Relaxed structures: BaSrTi2O6

In BaSrTi2O6, a fraction x of the Sr atoms was replaced by Ca. Every composition used one cell of 20 atoms with 2 of these sites, and the atoms and the lattice relaxed.

Ba2SrCaTi4O12 (I4/mmm), unstable to distortion according to a learned potential, relaxed in PBE (VASP):
{"group": "I4/mmm", "cell": {"a": 7.957, "c": 7.929}, "sites": [["Ba", "4c", 0, 0.5, 0], ["Ca", "2a", 0, 0, 0], ["O", "8h", 0.2478, 0.2478, 0.5], ["O", "16n", 0, 0.2448, 0.2462], ["Sr", "2b", 0, 0, 0.5], ["Ti", "8f", 0.25, 0.25, 0.25]]}

BaCaTi2O6 (P4/mmm), relaxed in PBE (VASP):
{"group": "P4/mmm", "cell": {"a": 5.609, "c": 3.95}, "sites": [["Ba", "1c", 0.5, 0.5, 0], ["Ca", "1a", 0, 0, 0], ["O", "2f", 0, 0.5, 0], ["O", "4k", 0.2437, 0.2437, 0.5], ["Ti", "2e", 0, 0.5, 0.5]]}
